Relaxed structures: Nb3Mo3CoCu

In Nb3Mo3CoCu, one Cu atom in 4 was replaced by Li or Ru. All runs used one cell of 32 atoms, in which the atoms and the lattice relaxed.

Nb3Mo3CoCu (R3), spin-polarized, relaxed in r2SCAN:
{"group": "R3", "cell": {"a": 7.036, "c": 8.645}, "sites": [["Co", "3a", 0, 0, 0.0026], ["Cu", "3a", 0, 0, 0.4992], ["Mo", "9b", 0.0019, 0.7554, 0.7504], ["Nb", "9b", 0.0797, 0.4113, 0.9156]]}

Nb3Mo3CoCu (R3), spin-polarized, relaxed in PBEsol:
{"group": "R3", "cell": {"a": 6.983, "c": 8.568}, "sites": [["Co", "3a", 0, 0, 0.0036], ["Cu", "3a", 0, 0, 0.4986], ["Mo", "9b", 0.0011, 0.7552, 0.751], ["Nb", "9b", 0.0803, 0.4111, 0.9149]]}

Li substituting for Cu in Nb3Mo3CoCu (R3), 1 in 4, spin-polarized, relaxed in r2SCAN:
{"group": "R3", "cell": {"a": 14.077, "c": 8.649}, "sites": [["Co", "3a", 0, 0, 0.9977], ["Co", "9b", 0.0001, 0.4999, 0.9975], ["Cu", "9b", 0.1668, 0.3339, 0.8341], ["Li", "3a", 0, 0, 0.4995], ["Mo", "9b", 0.0009, 0.6233, 0.2496], ["Mo", "9b", 0.001, 0.1235, 0.2486], ["Mo", "9b", 0.0437, 0.2114, 0.5836], ["Mo", "9b", 0.1676, 0.4568, 0.5826], ["Nb", "9b", 0.04, 0.3345, 0.0847], ["Nb", "9b", 0.0404, 0.8343, 0.0842], ["Nb", "9b", 0.1282, 0.1279, 0.7522], ["Nb", "9b", 0.1656, 0.7058, 0.0839]]}

Li substituting for Cu in Nb3Mo3CoCu (R3), 1 in 4, spin-polarized, relaxed in PBEsol:
{"group": "R3", "cell": {"a": 13.97, "c": 8.57}, "sites": [["Co", "3a", 0, 0, 0.9976], ["Co", "9b", 0.0002, 0.4999, 0.9966], ["Cu", "9b", 0.1667, 0.3337, 0.8347], ["Li", "3a", 0, 0, 0.4991], ["Mo", "9b", 0.0005, 0.623, 0.2489], ["Mo", "9b", 0.0005, 0.1233, 0.2482], ["Mo", "9b", 0.0439, 0.2111, 0.5832], ["Mo", "9b", 0.1672, 0.4564, 0.5821], ["Nb", "9b", 0.0404, 0.3349, 0.0852], ["Nb", "9b", 0.0404, 0.8346, 0.085], ["Nb", "9b", 0.1281, 0.1272, 0.7525], ["Nb", "9b", 0.1652, 0.7056, 0.0848]]}

Ru substituting for Cu in Nb3Mo3CoCu (R3), 1 in 4, spin-polarized, relaxed in r2SCAN:
{"group": "R3", "cell": {"a": 14.097, "c": 8.661}, "sites": [["Co", "3a", 0, 0, 0.9982], ["Co", "9b", 0.0003, 0.5002, 0.9974], ["Cu", "9b", 0.0001, 0.4998, 0.5003], ["Mo", "9b", 0.0017, 0.6222, 0.2508], ["Mo", "9b", 0.0436, 0.2109, 0.5843], ["Mo", "9b", 0.1245, 0.0003, 0.2497], ["Mo", "9b", 0.1674, 0.458, 0.5813], ["Nb", "9b", 0.0004, 0.8723, 0.7512], ["Nb", "9b", 0.0388, 0.834, 0.0855], ["Nb", "9b", 0.0404, 0.3347, 0.0832], ["Nb", "9b", 0.1652, 0.7075, 0.0822], ["Ru", "3a", 0, 0, 0.504]]}

Ru substituting for Cu in Nb3Mo3CoCu (R3), 1 in 4, spin-polarized, relaxed in PBEsol:
{"group": "R3", "cell": {"a": 13.985, "c": 8.587}, "sites": [["Co", "3a", 0, 0, 0.9965], ["Co", "9b", 0, 0.5004, 0.9956], ["Cu", "9b", 0.1667, 0.3334, 0.8348], ["Mo", "9b", 0.0012, 0.6216, 0.2506], ["Mo", "9b", 0.0442, 0.2113, 0.5837], ["Mo", "9b", 0.124, 0.0003, 0.2493], ["Mo", "9b", 0.1663, 0.4568, 0.5804], ["Nb", "9b", 0.039, 0.8348, 0.0855], ["Nb", "9b", 0.0406, 0.3349, 0.0843], ["Nb", "9b", 0.1278, 0.1277, 0.7521], ["Nb", "9b", 0.1647, 0.707, 0.0829], ["Ru", "3a", 0, 0, 0.5062]]}
